Relaxed structures: SnGe4SeTe4

Films of SnGe4SeTe4 with (11-20) faces were cut to different thicknesses. Each has the bulk's composition, and bare surfaces. The in-plane lattice was held at the bulk's, and all atoms relaxed.

The (11-20) surface of SnGe4SeTe4 (R3m), 4.2 Å film, relaxed in PBEsol (VASP):
20
Lattice="17.6273 -0.0355 0 -0.972 7.1569 0 0 0 15.109" pbc="T T F"
Te 11.893 2.846 6.377
Te 15.011 5.76 6.367
Te 1.503 1.557 6.481
Te 7.79 7.117 6.453
Sn 2.839 6.378 6.618
Ge 6.845 2.07 6.765
Se 4.829 4.347 6.79
Ge 17.118 3.555 6.948
Ge 9.942 4.905 6.937
Ge 14.014 0.658 6.972
Ge 13.528 4.236 8.137
Ge 17.604 -0.024 8.161
Ge 10.428 1.326 8.172
Se 5.315 0.768 8.319
Ge 6.359 5.648 8.344
Sn 3.325 2.8 8.491
Te 1.017 5.136 8.628
Te 15.497 2.181 8.742
Te 8.276 3.538 8.656
Te 11.407 6.425 8.732

The (11-20) surface of SnGe4SeTe4 (R3m), 6.3 Å film, relaxed in PBEsol (VASP):
30
Lattice="17.6273 -0.0355 0 -0.972 7.1569 0 0 0 17.218" pbc="T T F"
Te 1.332 1.526 6.523
Sn 3.073 6.379 6.53
Te 8.693 0.056 6.59
Te 11.812 2.916 6.599
Te 14.933 5.792 6.603
Ge 14.169 0.521 6.729
Ge 6.889 1.872 6.728
Se 4.729 4.428 6.693
Ge 10.054 4.783 6.722
Ge -0.301 3.481 6.76
Ge 17.533 0.053 8.609
Se 5.302 0.756 8.609
Ge 10.298 1.436 8.609
Te 15.506 2.222 8.609
Sn 3.249 2.934 8.609
Te 8.237 3.576 8.609
Ge 13.423 4.317 8.609
Te 1.105 5.209 8.609
Ge 6.218 5.69 8.609
Te 11.378 6.479 8.609
Ge 14.169 0.521 10.489
Ge 6.889 1.872 10.49
Ge -0.301 3.481 10.458
Se 4.729 4.428 10.525
Ge 10.054 4.783 10.496
Te 8.693 0.056 10.628
Te 11.812 2.916 10.618
Te 14.933 5.792 10.615
Te 1.332 1.526 10.695
Sn 3.073 6.379 10.688

The (11-20) surface of SnGe4SeTe4 (R3m), 8.4 Å film, relaxed in PBEsol (VASP):
40
Lattice="17.6273 -0.0355 0 -0.972 7.1569 0 0 0 19.3269" pbc="T T F"
Te 1.433 1.518 6.394
Te 11.877 2.885 6.416
Te 14.975 5.768 6.416
Te 8.729 0.011 6.466
Se 4.821 4.398 6.618
Sn 2.938 6.401 6.698
Ge -0.465 3.488 6.849
Ge 14.067 0.61 6.899
Ge 6.839 2.004 6.881
Ge 9.998 4.89 6.863
Ge 17.61 -0.031 8.211
Ge 10.416 1.349 8.238
Ge 13.528 4.227 8.227
Ge 6.322 5.654 8.317
Sn 3.312 2.855 8.356
Se 5.307 0.769 8.573
Te 0.972 5.078 8.601
Te 15.5 2.173 8.7
Te 8.3 3.605 8.659
Te 11.406 6.453 8.692
Te 11.892 2.874 10.635
Te 15.014 5.751 10.627
Te 8.786 0.026 10.668
Te 1.458 1.5 10.726
Se 4.821 4.347 10.754
Ge 6.808 2.076 11.009
Sn 2.826 6.434 10.971
Ge 14.014 0.649 11.1
Ge 17.124 3.548 11.116
Ge 9.93 4.927 11.089
Ge 13.581 4.189 12.428
Ge 6.353 5.582 12.446
Ge 10.484 1.311 12.464
Ge -0.951 7.066 12.478
Sn 3.424 2.823 12.629
Se 5.307 0.82 12.709
Te 15.461 2.19 12.911
Te 8.243 3.59 12.861
Te 0.947 5.096 12.933
Te 11.391 6.463 12.911
